Monoclinic Li2CSe3 from first principles

This crystal was modelled from Na2CO3 (C2/m) by replacing Na by Li, then replacing O by Se.

VASP relaxed the cell in PBE, with PBE PAW potentials (Li_sv, C, Se), a 520 eV cutoff, Gaussian smearing of 0.02 eV. That geometry also served for the hybrid HSE06@PBE (GPAW) and r2SCAN (VASP). A copy was also relaxed with the machine-learned potential SevenNet-0.

Computing times, on virtual CPUs of a shared server
Method | k-points | One run
PBE (VASP) | 5×5×4 | not given
r2SCAN (VASP) | 5×5×4 | not given
HSE06@PBE (GPAW) | 3×3×2 | 1.9 min on 4 CPUs
SevenNet-0 | n/a | under 1 s on 1 CPU
One run is the wall time to compute the 12-atom cell from scratch, at fixed geometry with those k-points, plus any analysis of its bands, orbitals and charges, which differs between methods.

A machine-learned potential finds that this structure, once disturbed, distorts and gains at least 110 meV per atom. The HSE06@PBE k-mesh misses a band edge, which was reached by a step of 0.12 eV along the PBE bands. The formation energy's elemental references include diamond-cubic C.

data_Li2CSe3
_symmetry_space_group_name_H-M 'C2/m'
_symmetry_Int_Tables_number 12
_cell_length_a 12.221
_cell_length_b 6.527
_cell_length_c 7.449
_cell_angle_alpha 90
_cell_angle_beta 108.09
_cell_angle_gamma 90
loop_
_atom_site_label
_atom_site_fract_x
_atom_site_fract_y
_atom_site_fract_z
C1 0.673 0 0.2425
Se1 0.8108 0 0.1774
Se2 0.1142 0.2489 0.2862
Li1 0.2603 0 0.205
Li2 0 0 0
Li3 0 0 0.5

Method | Band gap (eV) | Formation energy (eV/atom) | Volume per atom (Å³)
PBE | 0.21 | −0.178 | 23.54
HSE06@PBE | 1.04 | n/a | n/a
SevenNet-0 | n/a | −0.268 | 22.40
r2SCAN | 0.46 | n/a | n/a

At 0 K, SevenNet-0 finds it unstable, with imaginary vibration at the zone centre (down to 75i cm⁻¹).